Relaxed structures: CdZn3S3Se

Biaxial strain was applied to CdZn3S3Se in the (0001) plane. Positive strain is tensile. Indices refer to the conventional cell of the ordered crystal (P3m1). The atoms and the rest of the lattice relaxed, so that the only stress is the imposed one.

CdZn3S3Se (P3m1), relaxed in PBEsol (VASP):
{"group": "P3m1", "cell": {"a": 3.909, "c": 12.908}, "sites": [["Cd", "1a", 0, 0, 0.0014], ["S", "1a", 0, 0, 0.1961], ["S", "1a", 0, 0, 0.6875], ["S", "1c", "2/3", "1/3", 0.9221], ["Se", "1b", "1/3", "2/3", 0.4407], ["Zn", "1a", 0, 0, 0.5083], ["Zn", "1b", "1/3", "2/3", 0.2514], ["Zn", "1c", "2/3", "1/3", 0.7426]]}

CdZn3S3Se (P3m1), +1.5% biaxial strain in the (0001) plane, relaxed in PBEsol (VASP):
{"group": "P3m1", "cell": {"a": 3.967, "c": 12.78}, "sites": [["Cd", "1a", 0, 0, 0.9996], ["S", "1a", 0, 0, 0.1968], ["S", "1a", 0, 0, 0.6886], ["S", "1c", "2/3", "1/3", 0.9235], ["Se", "1b", "1/3", "2/3", 0.4419], ["Zn", "1a", 0, 0, 0.5072], ["Zn", "1b", "1/3", "2/3", 0.2503], ["Zn", "1c", "2/3", "1/3", 0.7419]]}

CdZn3S3Se (P3m1), +3% biaxial strain in the (0001) plane, relaxed in PBEsol (VASP):
{"group": "P3m1", "cell": {"a": 4.026, "c": 12.654}, "sites": [["Cd", "1a", 0, 0, 0.9979], ["S", "1a", 0, 0, 0.1975], ["S", "1a", 0, 0, 0.6897], ["S", "1c", "2/3", "1/3", 0.925], ["Se", "1b", "1/3", "2/3", 0.443], ["Zn", "1a", 0, 0, 0.5061], ["Zn", "1b", "1/3", "2/3", 0.2493], ["Zn", "1c", "2/3", "1/3", 0.7414]]}

CdZn3S3Se (P3m1), +4.5% biaxial strain in the (0001) plane, relaxed in PBEsol (VASP):
{"group": "P3m1", "cell": {"a": 4.085, "c": 12.531}, "sites": [["Cd", "1a", 0, 0, 0.9962], ["S", "1a", 0, 0, 0.1981], ["S", "1a", 0, 0, 0.6906], ["S", "1c", "2/3", "1/3", 0.9265], ["Se", "1b", "1/3", "2/3", 0.444], ["Zn", "1a", 0, 0, 0.505], ["Zn", "1b", "1/3", "2/3", 0.2484], ["Zn", "1c", "2/3", "1/3", 0.7411]]}

CdZn3S3Se (P3m1), +4.5% biaxial strain in the (0001) plane, other dimensions held, relaxed in PBEsol (VASP):
{"group": "P3m1", "cell": {"a": 4.085, "c": 12.908}, "sites": [["Cd", "1a", 0, 0, 0.9974], ["S", "1a", 0, 0, 0.1963], ["S", "1a", 0, 0, 0.689], ["S", "1c", "2/3", "1/3", 0.9249], ["Se", "1b", "1/3", "2/3", 0.4428], ["Zn", "1a", 0, 0, 0.5067], ["Zn", "1b", "1/3", "2/3", 0.2501], ["Zn", "1c", "2/3", "1/3", 0.7427]]}
